Relaxed structures: In4GaPAs4

A uniaxial stress strained In4GaPAs4 along [0001]. Positive strain is tensile. Indices refer to the conventional cell of the ordered crystal (R3m). The atoms and the rest of the lattice relaxed, so that the only stress is the imposed one.

In4GaPAs4 (R3m), -2.4% uniaxial strain along [0001], relaxed in PBEsol (VASP):
{"group": "R3m", "cell": {"a": 4.243, "c": 50.462}, "sites": [["As", "3a", 0, 0, 0.0002], ["As", "3a", 0, 0, 0.1956], ["As", "3a", 0, 0, 0.4024], ["As", "3a", 0, 0, 0.5981], ["Ga", "3a", 0, 0, 0.8487], ["In", "3a", 0, 0, 0.0517], ["In", "3a", 0, 0, 0.2474], ["In", "3a", 0, 0, 0.454], ["In", "3a", 0, 0, 0.6496], ["P", "3a", 0, 0, 0.8024]]}

In4GaPAs4 (R3m), -1.2% uniaxial strain along [0001], relaxed in PBEsol (VASP):
{"group": "R3m", "cell": {"a": 4.23, "c": 51.083}, "sites": [["As", "3a", 0, 0, 0.4018], ["As", "3a", 0, 0, 0.5974], ["As", "3a", 0, 0, 0.8042], ["As", "3a", 0, 0, 0.9996], ["Ga", "3a", 0, 0, 0.1514], ["In", "3a", 0, 0, 0.3506], ["In", "3a", 0, 0, 0.5462], ["In", "3a", 0, 0, 0.7528], ["In", "3a", 0, 0, 0.9484], ["P", "3a", 0, 0, 0.1975]]}

In4GaPAs4 (R3m), +1.2% uniaxial strain along [0001], relaxed in PBEsol (VASP):
{"group": "R3m", "cell": {"a": 4.206, "c": 52.324}, "sites": [["As", "3a", 0, 0, 0.0007], ["As", "3a", 0, 0, 0.1961], ["As", "3a", 0, 0, 0.4029], ["As", "3a", 0, 0, 0.5985], ["Ga", "3a", 0, 0, 0.8482], ["In", "3a", 0, 0, 0.0512], ["In", "3a", 0, 0, 0.2468], ["In", "3a", 0, 0, 0.4535], ["In", "3a", 0, 0, 0.649], ["P", "3a", 0, 0, 0.8029]]}

In4GaPAs4 (R3m), +2.4% uniaxial strain along [0001], relaxed in PBEsol (VASP):
{"group": "R3m", "cell": {"a": 4.195, "c": 52.944}, "sites": [["As", "3a", 0, 0, 0.0009], ["As", "3a", 0, 0, 0.1962], ["As", "3a", 0, 0, 0.4031], ["As", "3a", 0, 0, 0.5987], ["Ga", "3a", 0, 0, 0.8481], ["In", "3a", 0, 0, 0.0511], ["In", "3a", 0, 0, 0.2467], ["In", "3a", 0, 0, 0.4534], ["In", "3a", 0, 0, 0.6489], ["P", "3a", 0, 0, 0.803]]}

In4GaPAs4 (R3m), +2.4% uniaxial strain along [0001], other dimensions held, relaxed in PBEsol (VASP):
{"group": "R3m", "cell": {"a": 4.217, "c": 52.944}, "sites": [["As", "3a", 0, 0, 0.4014], ["As", "3a", 0, 0, 0.597], ["As", "3a", 0, 0, 0.8038], ["As", "3a", 0, 0, 0.9992], ["Ga", "3a", 0, 0, 0.1519], ["In", "3a", 0, 0, 0.351], ["In", "3a", 0, 0, 0.5466], ["In", "3a", 0, 0, 0.7532], ["In", "3a", 0, 0, 0.9488], ["P", "3a", 0, 0, 0.197]]}
